Trigonal Y2Sc2GaN5 from first principles

This crystal was built from Y2Sc2InN5 (R3m; itself made from ScN by substitution) by replacing In by Ga.

Method
PBE: plane-wave DFT (VASP), gave the structure
SevenNet-l3i5: machine-learned potential, relaxed for itself
LAK: meta-GGA DFT (VASP), at the PBE geometry

Computing times, on virtual CPUs of a shared server
Method | k-points | One run
PBE (VASP) | 9×9×9 | 4 min on 2 CPUs
LAK (VASP) | 9×9×9 | 4.8 min on 8 CPUs
SevenNet-l3i5 | n/a | under 1 s on 1 CPU
One run is the wall time to compute the 10-atom cell from scratch, at fixed geometry with those k-points, plus any analysis of its bands, orbitals and charges, which differs between methods.

Structure
The crystal is trigonal (R3m). Its primitive cell in extended XYZ format, in Å:
10
Lattice="0.405 -2.8265 -1.6485 -0.405 2.8265 -1.6485 12.9483 2.8169 1.6485" pbc="T T T"
N 1.448 1.169 -1.649
N 3.921 0.562 0
N 6.565 -0.021 -1.649
N 8.845 2.229 -1.649
N 11.846 1.697 0
Sc 4.996 1.677 -1.649
Sc 7.683 1.101 0
Y 0.184 0.026 0
Y 10.121 3.373 0
Ga 2.862 -0.551 -1.649

Y has 6 N at 2.37 to 2.40 Å; Sc has 6 N at 2.26 to 2.31 Å; Ga has 6 N at 2.23 to 2.25 Å.

Properties
Property | Method and value
Band gap (eV) | PBE gives 0.44, LAK gives 1.02
Formation energy (eV/atom) | PBE gives −1.384, SevenNet-l3i5 gives −1.416
Volume per atom (Å³) | PBE gives 12.44, SevenNet-l3i5 gives 12.49
Bulk modulus (GPa) | SevenNet-l3i5 gives 179
Harmonic-mean electron mass (m_e) | PBE gives 0.291
Harmonic-mean hole mass (m_e) | PBE gives 0.60

In PBE the gap is indirect; the valence edge is mainly N p; the conduction edge is mainly Y d and Sc d.

Stability
At 0 K, SevenNet-l3i5 finds no imaginary vibration in a supercell of 40 atoms.